Crystal record: CuCrOS (Pm)

The starting structure is that of MnO (Fm-3m), with Mn replaced by equal parts of Cu and Cr and half of the O replaced by S in one ordered arrangement.

Method
PBEsol: plane-wave DFT (VASP), gave the structure

Computing times, on virtual CPUs of a shared server
Method | k-points | One run
PBEsol (VASP) | 5×8×5 | 4.2 min on 2 CPUs
One run is the wall time to compute the 8-atom cell from scratch, at fixed geometry with those k-points, plus any analysis of its bands, orbitals and charges, which differs between methods.

The formation energy's elemental references include the S8 molecule. Bulk CuCrOS was computed with one antiparallel order, which can lower its symmetry. At its relaxed geometry under PBEsol, the parallel order ends about 75 meV per magnetic atom higher, and no other order was tried.

Structure
The crystal is monoclinic, Pm (No. 6), with a = 5.447 Å, b = 3.182 Å, c = 5.801 Å, β = 91.9°. Its sites are O 1a (0.876, 0, 0.320), 1b (0.371, 1/2, 0.308); S 1b (0.719, 1/2, 0.717), 1a (0.213, 0, 0.737); Cr 1b (0.051, 1/2, 0.469), 1a (0.529, 0, 0.468); Cu 1a (0.816, 0, 0.996), 1b (0.425, 1/2, 0.986). Cr has 3 O at 2.00 to 2.10 and 3 S at 2.34 to 2.37 Å; Cu has 1 O at 1.90 and 3 S at 2.27 to 2.67 Å.

Properties
Property | PBEsol
Band gap (eV) | 0.51
Formation energy (eV/atom) | −0.834
Volume per atom (Å³) | 12.56
Highest TO phonon at Γ (cm⁻¹) | 557

In PBEsol the gap is direct. The machine-learned potential MACE-MPA-0 has no result, as it relaxes the parent to another structure.

Stability
At 0 K, PBEsol finds no imaginary vibration at the zone centre.